Relaxed structures: Al2O3

One point defect at a time was put into Al2O3: O vacancy (site 1 of 3); Al vacancy (6-fold site). The perfect cell has 30 atoms. Its lattice was held, and the atoms relaxed.

A neutral O vacancy (site 1 of 3) in Al2O3 (C2/m), 30-atom cell, relaxed in LDA (VASP):
29
Lattice="2.8995 -1.3643 -5.4313 1.4498 -4.4898 5.4308 -4.3493 -5.8541 -0.0004" pbc="T T T"
O 0.011 -6.805 -4.047
Al 1.451 -2.769 -3.682
O 1.448 -4.597 -3.072
O -0.006 -2.621 -2.371
O -1.448 -8.468 -2.333
Al -0.007 -4.45 -1.736
Al 2.898 -4.432 -1.731
O -2.871 -6.276 -1.38
O -0.022 -6.27 -1.392
Al 1.443 -7.197 -1.126
Al 0.014 -1.346 -1.105
Al -1.444 -7.261 -0.898
O 0.009 -9.972 -0.61
O -1.453 -4.087 -0.618
O 1.445 -4.107 -0.606
O 1.466 -7.597 0.586
O -0.006 -1.737 0.609
Al -0.001 -10.374 1.099
Al -1.451 -4.488 1.086
Al 1.449 -4.509 1.094
O -0.009 -5.441 1.377
O 2.894 -5.444 1.391
Al 0.008 -7.264 1.701
Al -2.931 -7.246 1.759
O -0.014 -9.076 2.328
O 1.465 -3.225 2.339
O -1.451 -7.109 3.021
Al -1.441 -8.951 3.688
O 0.006 -4.899 4.02

A neutral Al vacancy (6-fold site) in Al2O3 (C2/m), 30-atom cell, spin-polarized, relaxed in LDA (VASP):
29
Lattice="2.8995 -1.3643 -5.4313 1.4498 -4.4898 5.4308 -4.3493 -5.8541 -0.0004" pbc="T T T"
Al 1.437 -2.795 -3.671
O 1.441 -4.619 -3.057
O -1.466 -8.463 -2.4
O 0.029 -2.607 -2.378
Al 2.914 -4.455 -1.775
Al -0.015 -4.449 -1.748
O -0.002 -6.28 -1.395
O -2.885 -6.307 -1.33
Al 1.45 -7.252 -1.119
Al -1.436 -7.244 -1.113
Al -0.003 -1.362 -1.122
O 1.457 -4.137 -0.611
O -0.249 -9.761 -0.494
O -1.197 -3.866 -0.476
O -1.432 -7.689 0.589
O 1.462 -7.562 0.603
O -0.027 -1.718 0.598
Al -0.004 -10.353 1.136
Al -1.437 -4.523 1.128
Al 1.432 -4.531 1.097
O -2.9 -5.502 1.256
O -0.008 -5.515 1.379
O 2.897 -5.439 1.493
Al -2.879 -7.346 1.769
Al -0.01 -7.331 1.785
O 0.207 -9.084 2.306
O 1.241 -3.243 2.261
O -1.464 -6.994 2.948
O -0.001 -4.904 4.053
